Crystal record: Hf2Ti3O10 (C2/m)

This crystal was built from Hf2Zr3O10 (C2/m; itself made from ZrO2 by substitution) by replacing Zr by Ti.

Method
Structure relaxed by PBEsol in the program VASP. Also run on that structure: LAK (VASP). Relaxed separately: the machine-learned potential MACE-MPA-0.

Computing times, on virtual CPUs of a shared server
Method | k-points | One run
PBEsol (VASP) | 7×7×7 | 3.8 min on 8 CPUs
LAK (VASP) | 7×7×7 | 5.2 min on 16 CPUs
MACE-MPA-0 | n/a | under 1 s on 1 CPU
One run is the wall time to compute the 15-atom cell from scratch, at fixed geometry with those k-points, plus any analysis of its bands, orbitals and charges, which differs between methods.

A machine-learned potential finds that this structure, once disturbed, distorts and gains at least 153 meV per atom.

Structure
{"space_group": "C2/m (No. 12)", "abc_angstrom": [10.756, 4.905, 7.664], "angles": [90, 133.45, 90], "sites": [["O", "8j", 0.2011, 0.2427, 0.3073], ["O", "8j", 0.4033, 0.2504, 0.095], ["O", "4h", 0, 0.2577, 0.5], ["Ti", "2a", 0, 0, 0], ["Ti", "4i", 0.3827, 0, 0.5704], ["Hf", "4i", 0.7992, 0, 0.193]]}

Hf has 8 O at 2.12 to 2.19 Å; Ti has 8 O at 1.97 to 2.29 Å.

Properties
Property | PBEsol | MACE-MPA-0 | LAK
Band gap (eV) | 1.44 | n/a | 2.01
Formation energy (eV/atom) | −3.173 | −3.206 | n/a
Volume per atom (Å³) | 9.78 | 10.02 | n/a
Harmonic-mean electron mass (m_e) | 1.161 | n/a | 1.483
Harmonic-mean hole mass (m_e) | 0.74 | n/a | 0.76

In PBEsol the gap is indirect; the valence edge is mainly O p; the conduction edge is mainly Ti d.

Stability
At 0 K, MACE-MPA-0 finds it unstable, with imaginary vibration at the zone centre (down to 176i cm⁻¹).